Relaxed structures from a DFT study of La on Ga's site in GaN (P63mc); neutral

They can include metastable forms, forms that only their symmetry keeps from distorting, and reference structures, such as a clean host or a free molecule. Many lattices were held, and may come from another functional.

A supercell with the defect (35 Ga, 1 La and 36 N atoms), relaxed in r2SCAN:
72
Lattice="9.567 0 0 4.7835 8.2853 0 0 0 10.3854" pbc="T T T"
La 9.566 1.841 0.026
Ga 4.783 4.603 0.002
N 9.566 7.364 1.949
N 3.176 1.836 1.963
N 6.39 1.836 1.963
N 4.783 4.602 1.953
N 7.982 4.594 1.963
N 11.151 4.594 1.963
N 6.375 7.377 1.963
N 12.757 7.377 1.963
N 9.566 1.84 2.336
Ga 4.783 0.917 2.594
Ga 3.188 3.682 2.594
Ga 6.378 3.682 2.594
Ga 4.783 6.444 2.594
Ga 7.975 6.445 2.593
Ga 11.157 6.445 2.593
Ga 1.622 0.903 2.709
Ga 7.944 0.903 2.71
Ga 9.566 3.713 2.709
N 4.783 0.916 4.542
N 3.193 3.685 4.544
N 6.373 3.684 4.544
N 4.783 6.439 4.545
N 7.976 6.446 4.542
N 11.157 6.446 4.542
N 1.62 0.905 4.644
N 7.946 0.905 4.644
N 9.566 3.712 4.644
Ga 9.566 1.841 5.213
Ga 3.213 1.852 5.203
Ga 6.353 1.852 5.203
Ga 4.783 4.602 5.197
Ga 7.95 4.618 5.202
Ga 11.183 4.618 5.203
Ga 6.38 7.337 5.203
Ga 12.753 7.337 5.203
Ga 9.566 7.364 5.195
N 3.216 1.859 7.135
N 6.35 1.859 7.136
N 7.942 4.618 7.135
N 11.19 4.618 7.136
N 6.375 7.332 7.136
N 12.757 7.331 7.135
N 9.566 1.841 7.214
N 4.783 4.603 7.156
N 9.566 7.365 7.153
Ga 1.648 0.889 7.729
Ga 7.917 0.889 7.729
Ga 9.566 3.746 7.729
Ga 4.783 0.921 7.8
Ga 3.191 3.684 7.796
Ga 6.375 3.684 7.796
Ga 4.783 6.441 7.796
Ga 7.971 6.444 7.8
Ga 11.161 6.444 7.8
N 1.844 0.776 9.624
N 7.722 0.776 9.624
N 9.566 3.971 9.624
N 4.783 0.915 9.747
N 7.977 6.447 9.747
N 11.156 6.447 9.747
N 3.181 3.678 9.758
N 6.385 3.678 9.758
N 4.783 6.452 9.758
Ga 3.237 1.824 10.384
Ga 6.329 1.823 10.384
Ga 7.963 4.654 10.384
Ga 11.17 4.654 10.384
Ga 6.417 7.331 10.384
Ga 12.716 7.331 10.384
Ga 9.566 7.365 10.375

A supercell with the defect (95 Ga, 1 La and 96 N atoms), relaxed in r2SCAN:
192
Lattice="12.756 0 0 6.378 11.047 0 0 0 15.5782" pbc="T T T"
Ga 6.378 1.848 0.01
Ga 4.785 4.604 0.001
Ga 7.973 4.604 0.001
Ga 6.379 7.365 0.001
Ga 9.562 7.361 0.01
Ga 15.951 7.361 0.01
N 3.183 1.837 1.959
N 6.378 1.844 1.966
N 9.572 1.837 1.959
N 4.781 4.601 1.959
N 7.975 4.601 1.959
N 11.167 4.6 1.959
N 14.344 4.6 1.959
N 6.378 7.368 1.959
N 9.564 7.363 1.966
N 12.756 7.362 1.956
N 15.947 7.362 1.966
N 7.973 10.133 1.959
N 11.159 10.127 1.956
N 14.352 10.127 1.956
N 17.538 10.133 1.959
N 12.755 1.841 2.305
Ga 4.785 0.919 2.604
Ga 7.97 0.919 2.604
Ga 3.185 3.68 2.602
Ga 6.378 3.684 2.6
Ga 9.57 3.68 2.602
Ga 4.785 6.443 2.6
Ga 7.971 6.443 2.6
Ga 11.161 6.446 2.604
Ga 14.351 6.446 2.604
Ga 6.378 9.21 2.602
Ga 9.569 9.204 2.604
Ga 12.755 9.205 2.594
Ga 15.942 9.204 2.604
Ga 1.625 0.903 2.693
Ga 11.13 0.903 2.694
Ga 12.756 3.717 2.693
N 1.624 0.905 4.629
N 4.787 0.922 4.559
N 7.971 0.922 4.559
N 11.134 0.905 4.629
N 3.188 3.682 4.562
N 6.379 3.684 4.554
N 9.571 3.682 4.562
N 12.757 3.716 4.629
N 4.786 6.444 4.554
N 7.973 6.444 4.554
N 11.161 6.446 4.559
N 14.353 6.446 4.559
N 6.379 9.21 4.562
N 9.569 9.205 4.559
N 12.757 9.206 4.55
N 15.945 9.204 4.559
Ga 3.205 1.845 5.225
Ga 6.379 1.843 5.194
Ga 9.553 1.845 5.225
Ga 12.757 1.842 5.189
Ga 4.786 4.605 5.194
Ga 7.972 4.605 5.194
Ga 11.152 4.615 5.225
Ga 14.362 4.615 5.225
Ga 6.379 7.364 5.194
Ga 9.567 7.365 5.195
Ga 12.757 7.367 5.194
Ga 15.947 7.365 5.194
Ga 7.978 10.113 5.225
Ga 11.164 10.126 5.194
Ga 14.35 10.126 5.194
Ga 17.536 10.113 5.225
N 6.377 1.843 7.148
N 4.786 4.604 7.147
N 7.969 4.604 7.147
N 6.378 7.36 7.147
N 9.565 7.363 7.148
N 12.755 7.366 7.148
N 15.946 7.363 7.148
N 11.163 10.125 7.148
N 14.348 10.125 7.148
N 3.194 1.843 7.173
N 9.561 1.843 7.173
N 12.755 1.841 7.157
N 11.156 4.606 7.173
N 14.355 4.606 7.173
N 7.973 10.12 7.173
N 17.538 10.12 7.173
Ga 1.59 0.923 7.798
Ga 4.789 0.917 7.792
Ga 7.966 0.917 7.792
Ga 11.165 0.922 7.798
Ga 3.197 3.687 7.795
Ga 6.378 3.683 7.79
Ga 9.558 3.687 7.795
Ga 12.756 3.677 7.799
Ga 4.784 6.443 7.79
Ga 7.971 6.443 7.79
Ga 11.161 6.45 7.792
Ga 14.35 6.45 7.792
Ga 6.378 9.196 7.795
Ga 9.572 9.202 7.792
Ga 12.755 9.205 7.791
Ga 15.939 9.202 7.792
N 4.791 0.916 9.741
N 7.966 0.916 9.741
N 3.199 3.688 9.74
N 6.379 3.684 9.745
N 9.559 3.688 9.74
N 4.785 6.444 9.745
N 7.972 6.444 9.745
N 11.163 6.453 9.742
N 14.35 6.453 9.741
N 6.379 9.196 9.74
N 9.575 9.203 9.741
N 12.757 9.206 9.746
N 15.938 9.203 9.741
N 1.592 0.923 9.761
N 11.165 0.923 9.76
N 12.757 3.68 9.761
Ga 3.202 1.848 10.366
Ga 6.379 1.843 10.384
Ga 9.555 1.847 10.366
Ga 12.756 1.842 10.418
Ga 4.788 4.606 10.39
Ga 7.97 4.606 10.39
Ga 11.151 4.611 10.367
Ga 14.362 4.611 10.366
Ga 6.379 7.362 10.39
Ga 9.567 7.365 10.384
Ga 12.757 7.367 10.387
Ga 15.947 7.364 10.384
Ga 7.975 10.114 10.366
Ga 11.164 10.126 10.387
Ga 14.349 10.126 10.387
Ga 17.539 10.113 10.366
N 6.377 1.845 12.335
N 3.217 1.854 12.309
N 9.537 1.854 12.308
N 4.787 4.605 12.346
N 7.968 4.605 12.346
N 11.135 4.62 12.31
N 14.376 4.62 12.309
N 6.377 7.36 12.346
N 9.562 7.362 12.335
N 12.755 7.364 12.343
N 15.948 7.361 12.335
N 7.975 10.095 12.309
N 11.161 10.126 12.342
N 14.349 10.126 12.342
N 17.535 10.094 12.308
N 12.754 1.84 12.415
Ga 1.66 0.882 12.924
Ga 11.093 0.881 12.922
Ga 12.756 3.758 12.925
Ga 4.792 0.921 12.979
Ga 7.962 0.921 12.979
Ga 3.189 3.682 12.974
Ga 6.377 3.682 12.983
Ga 9.565 3.682 12.974
Ga 4.783 6.444 12.983
Ga 7.972 6.444 12.983
Ga 11.155 6.451 12.98
Ga 14.355 6.451 12.98
Ga 6.377 9.205 12.974
Ga 9.57 9.197 12.98
Ga 12.755 9.205 12.983
Ga 15.94 9.196 12.979
N 1.873 0.763 14.821
N 10.882 0.76 14.82
N 12.758 4.001 14.822
N 4.837 0.914 14.933
N 7.918 0.914 14.933
N 3.182 3.678 14.94
N 6.379 3.686 14.942
N 9.577 3.677 14.94
N 4.787 6.443 14.942
N 7.971 6.443 14.942
N 11.141 6.494 14.933
N 14.371 6.494 14.933
N 6.378 9.218 14.94
N 9.6 9.163 14.933
N 12.756 9.206 14.937
N 15.912 9.162 14.933
Ga 3.268 1.822 15.571
Ga 9.487 1.82 15.571
La 12.752 1.837 15.571
Ga 11.141 4.682 15.571
Ga 14.373 4.681 15.571
Ga 12.757 7.372 15.573
Ga 8.032 10.069 15.571
Ga 11.168 10.123 15.573
Ga 14.344 10.123 15.573
Ga 17.481 10.067 15.571

A supercell with the defect (35 Ga, 1 La and 36 N atoms), relaxed in HSE06 with r2SCAN's correction to the forces for the k-mesh:
72
Lattice="9.5511 0 0 4.7755 8.2715 0 0 0 10.3603" pbc="T T T"
La 9.553 1.84 0.018
Ga 4.778 4.598 0.003
N 9.549 7.35 1.946
N 3.17 1.831 1.961
N 6.377 1.831 1.961
N 4.773 4.593 1.95
N 7.967 4.585 1.961
N 11.131 4.585 1.961
N 6.363 7.362 1.961
N 12.734 7.362 1.961
N 9.548 1.835 2.321
Ga 4.773 0.913 2.589
Ga 3.181 3.674 2.588
Ga 6.366 3.674 2.588
Ga 4.773 6.432 2.588
Ga 7.96 6.433 2.589
Ga 11.137 6.433 2.589
Ga 1.616 0.902 2.702
Ga 7.93 0.901 2.703
Ga 9.549 3.705 2.702
N 4.778 0.917 4.534
N 3.191 3.681 4.536
N 6.366 3.681 4.536
N 4.779 6.431 4.535
N 7.966 6.438 4.534
N 11.142 6.438 4.534
N 1.62 0.907 4.634
N 7.937 0.907 4.634
N 9.554 3.707 4.634
Ga 9.554 1.84 5.203
Ga 3.21 1.851 5.19
Ga 6.346 1.851 5.191
Ga 4.778 4.598 5.184
Ga 7.94 4.613 5.19
Ga 11.167 4.613 5.19
Ga 6.372 7.329 5.191
Ga 12.735 7.328 5.19
Ga 9.554 7.355 5.183
N 3.209 1.854 7.119
N 6.338 1.854 7.12
N 4.773 4.593 7.141
N 7.928 4.608 7.119
N 11.17 4.608 7.12
N 6.363 7.318 7.12
N 12.734 7.317 7.119
N 9.549 7.35 7.137
N 9.549 1.836 7.202
Ga 1.646 0.885 7.711
Ga 7.901 0.885 7.711
Ga 9.549 3.739 7.711
Ga 4.773 0.918 7.781
Ga 3.184 3.676 7.777
Ga 6.363 3.676 7.777
Ga 4.773 6.429 7.777
Ga 7.956 6.431 7.781
Ga 11.141 6.431 7.781
N 1.844 0.778 9.605
N 7.713 0.777 9.605
N 9.554 3.965 9.605
N 4.778 0.916 9.725
N 3.179 3.674 9.736
N 6.378 3.674 9.737
N 4.779 6.444 9.736
N 7.967 6.438 9.725
N 11.141 6.438 9.725
Ga 3.236 1.822 10.359
Ga 6.32 1.822 10.359
Ga 7.953 4.65 10.359
Ga 11.155 4.649 10.359
Ga 6.411 7.321 10.358
Ga 12.697 7.32 10.359
Ga 9.554 7.355 10.35

A supercell with the defect (35 Ga, 1 La and 36 N atoms), relaxed in PBEsol with r2SCAN's correction to the forces for the k-mesh:
72
Lattice="9.5416 0 0 4.7708 8.2633 0 0 0 10.3637" pbc="T T T"
Ga 3.23 1.823 0.001
Ga 6.317 1.823 0.001
La 9.542 1.837 0.024
Ga 4.774 4.593 0.004
Ga 7.945 4.642 0.001
Ga 11.144 4.641 0.001
Ga 6.402 7.316 0
Ga 12.688 7.315 0.001
N 4.768 4.588 1.95
N 9.539 7.342 1.945
N 3.166 1.83 1.96
N 6.37 1.83 1.96
N 7.958 4.58 1.96
N 11.12 4.58 1.96
N 6.356 7.355 1.96
N 12.722 7.355 1.96
N 9.539 1.834 2.323
Ga 4.768 0.912 2.59
Ga 3.178 3.67 2.591
Ga 6.359 3.67 2.59
Ga 4.768 6.425 2.59
Ga 7.952 6.427 2.59
Ga 11.126 6.427 2.59
Ga 1.615 0.9 2.702
Ga 7.921 0.9 2.702
Ga 9.539 3.702 2.702
N 4.774 0.916 4.533
N 3.188 3.678 4.536
N 6.36 3.678 4.536
N 4.774 6.425 4.536
N 7.959 6.432 4.534
N 11.131 6.432 4.533
N 1.619 0.906 4.634
N 7.929 0.906 4.634
N 9.545 3.705 4.634
Ga 9.545 1.839 5.203
Ga 3.208 1.85 5.193
Ga 6.34 1.85 5.193
Ga 4.774 4.593 5.188
Ga 7.932 4.609 5.193
Ga 11.156 4.609 5.193
Ga 6.367 7.321 5.193
Ga 9.545 7.348 5.187
Ga 12.722 7.321 5.193
N 3.206 1.852 7.121
N 6.33 1.852 7.121
N 4.768 4.588 7.142
N 7.919 4.603 7.121
N 11.159 4.603 7.121
N 6.356 7.31 7.122
N 9.539 7.343 7.139
N 12.721 7.309 7.121
N 9.539 1.833 7.2
Ga 1.642 0.885 7.713
Ga 7.894 0.884 7.712
Ga 9.539 3.732 7.714
Ga 4.768 0.917 7.786
Ga 3.181 3.672 7.781
Ga 6.356 3.672 7.781
Ga 4.768 6.422 7.781
Ga 7.948 6.424 7.786
Ga 11.13 6.424 7.786
N 1.841 0.778 9.604
N 7.705 0.776 9.603
N 9.546 3.96 9.605
N 4.773 0.916 9.728
N 3.178 3.671 9.738
N 6.372 3.671 9.739
N 4.774 6.438 9.739
N 7.959 6.432 9.728
N 11.131 6.431 9.728
Ga 9.545 7.348 10.355
